Relaxed structures: Ga5ScN6

In Ga5ScN6, one N atom in 12 (site 3 of 4) was replaced by C, O or P. All runs used one cell of 24 atoms, in which the atoms and the lattice relaxed.

O substituting for N (site 3 of 4) in Ga5ScN6 (R3), 1 in 12, relaxed in r2SCAN:
24
Lattice="-5.657 0 0 -2.8285 4.8991 0 2.8285 1.633 -10.4405" pbc="T T T"
N -2.829 4.899 -9.858
N -2.829 1.633 -9.814
O 0 3.266 -9.768
Ga -2.829 4.899 -7.854
Sc -2.829 1.633 -7.727
Ga 0 3.266 -7.731
N 0.822 1.621 -7.177
N -1.836 3.377 -7.177
N -4.643 4.801 -7.177
Ga 0.909 1.62 -5.209
Ga -1.88 3.302 -5.209
Ga -4.686 4.876 -5.209
N -2.829 1.633 -4.646
N -5.657 3.266 -4.625
N -2.829 4.899 -4.56
Ga -2.829 1.633 -2.643
Sc -5.657 3.266 -2.557
Ga -2.829 4.899 -2.598
N -4.646 1.538 -1.956
N -2.003 3.254 -1.956
N -4.666 5.006 -1.956
Ga -4.747 1.606 -0.015
Ga -7.55 3.308 -0.015
Ga -4.674 4.884 -0.015

O substituting for N (site 3 of 4) in Ga5ScN6 (R3), 1 in 12, relaxed in PBEsol:
24
Lattice="-5.6505 0 0 -2.8253 4.8935 0 2.8253 1.6312 -10.4377" pbc="T T T"
N -2.825 1.631 -9.807
O 0 3.262 -9.765
N -2.825 4.894 -9.85
Ga -2.825 4.894 -7.851
Sc -2.825 1.631 -7.73
Ga 0 3.262 -7.728
N 0.829 1.619 -7.176
N -1.838 3.366 -7.176
N -4.642 4.802 -7.176
Ga 0.91 1.619 -5.207
Ga -1.879 3.296 -5.207
Ga -4.682 4.873 -5.207
N -2.825 1.631 -4.639
N -5.651 3.262 -4.622
N -2.825 4.894 -4.56
Ga -2.825 1.631 -2.64
Sc -5.651 3.262 -2.563
Ga -2.825 4.894 -2.599
N -4.645 1.543 -1.958
N -1.992 3.251 -1.958
N -4.664 4.993 -1.958
Ga -4.743 1.605 -0.016
Ga -7.539 3.305 -0.016
Ga -4.669 4.877 -0.016

P substituting for N (site 3 of 4) in Ga5ScN6 (R3), 1 in 12, relaxed in r2SCAN:
24
Lattice="-5.6983 0 0 -2.8491 4.9349 0 2.8491 1.645 -10.6657" pbc="T T T"
N -2.849 1.645 -10.101
N -2.849 4.935 -10.051
P 0 3.29 -9.947
Sc -2.849 1.645 -7.979
Ga -2.849 4.935 -7.978
Ga 0 3.29 -7.674
N 0.883 1.597 -7.243
N -1.908 3.372 -7.243
N -4.673 4.902 -7.243
Ga 0.95 1.605 -5.295
Ga -1.934 3.309 -5.295
Ga -4.715 4.955 -5.295
N -5.698 3.29 -4.79
N -2.849 1.645 -4.655
N -2.849 4.935 -4.645
Sc -5.698 3.29 -2.718
Ga -2.849 4.935 -2.695
Ga -2.849 1.645 -2.64
N -4.729 1.566 -2.063
N -1.977 3.312 -2.063
N -4.69 4.991 -2.063
Ga -4.939 1.635 -0.105
Ga -7.511 3.46 -0.105
Ga -4.644 4.775 -0.105

P substituting for N (site 3 of 4) in Ga5ScN6 (R3), 1 in 12, relaxed in PBEsol:
24
Lattice="-5.6919 0 0 -2.846 4.9294 0 2.846 1.6431 -10.6515" pbc="T T T"
N -2.846 1.643 -10.08
N -2.846 4.929 -10.031
P 0 3.286 -9.935
Sc -2.846 1.643 -7.971
Ga -2.846 4.929 -7.971
Ga 0 3.286 -7.661
N 0.889 1.594 -7.236
N -1.91 3.362 -7.236
N -4.671 4.902 -7.236
Ga 0.951 1.603 -5.287
Ga -1.933 3.304 -5.287
Ga -4.71 4.952 -5.287
N -5.692 3.286 -4.784
N -2.846 1.643 -4.643
N -2.846 4.929 -4.64
Sc -5.692 3.286 -2.72
Ga -2.846 4.929 -2.692
Ga -2.846 1.643 -2.631
N -4.727 1.571 -2.062
N -1.968 3.309 -2.062
N -4.688 4.979 -2.062
Ga -4.938 1.634 -0.105
Ga -7.499 3.459 -0.105
Ga -4.638 4.765 -0.105
